Trigonal LiTi2C from first principles

LiTi2C was built from MgTi2C (R3m) by replacing Mg by Li.

How was it computed?
Structure relaxed by r2SCAN in our DFT code. Also run on that structure: RPA@r2SCAN (VASP). Relaxed separately: the hybrid HSE06 (our DFT code) and PBEsol (our DFT code).

Computing times, on virtual CPUs of a shared AMD EPYC server
Method | k-points | One run
r2SCAN (our DFT code) | 14×14×14 | 68 s on 1 CPU
PBEsol (our DFT code) | 14×14×14 | 41 s on 1 CPU
rMS-RPBEl (VASP) | 14×14×14 | not given
r2SCAN+SOC (our DFT code) | 14×14×14 | 2.7 min on 1 CPU
HSE06 (our DFT code) | 11×11×11 | 45 s on 6 CPUs
HSE12 (our DFT code) | 11×11×11 | 43 s on 6 CPUs
RPA@r2SCAN (VASP) | n/a | not given
One run is the wall time to compute the 4-atom cell from scratch, at fixed geometry with those k-points, plus any analysis of its bands, orbitals and charges, which differs between methods. The RPA's time for a cell covers about twenty starts of its program, on the primitive cell and several k-meshes, which count as one run.

The formation energy's elemental references include diamond-cubic C. The RPA's numerical error is about 5 meV per atom in a crystal with a clear gap and 15 in one without, or at times three times that, so it doesn't resolve smaller differences. HSE06 tends to make a metal's bands too wide and its moments too large, so a GGA is often nearer to measurement. The density of states is a broadened average over interpolated bands, and can be 20% or more from the value at the Fermi level itself.

Where are the atoms?
The crystal is trigonal, R3m (No. 160, hexagonal axes), with a = 3.054 Å, c = 22.787 Å. Its sites are C 3a (0, 0, 0.1664); Li 3a (0, 0, 0.0003); Ti 3a (0, 0, 0.7832), 3a (0, 0, 0.5497).

What is known of its stability?
At 0 K, r2SCAN finds no imaginary vibration at the zone centre.

What does the calculation predict?
Property | Method and value
Formation energy (eV/atom) | r2SCAN gives −0.436, HSE06 gives −0.436, PBEsol gives −0.392, RPA@r2SCAN gives −0.340
Volume per atom (Å³) | r2SCAN gives 15.34, HSE06 gives 15.06, PBEsol gives 14.91
Bulk modulus (GPa) | PBEsol gives 70
Density of states at E_F (states/eV per atom) | r2SCAN gives 0.86, HSE06 gives 0.70, PBEsol gives 0.88
Shear modulus (GPa) | PBEsol gives 35
Highest phonon at Γ (cm⁻¹) | r2SCAN gives 642, HSE06 gives 658, PBEsol gives 664

It has no band gap in r2SCAN, and the states at the Fermi level are mainly Ti d. It has none in HSE06 or HSE12 either.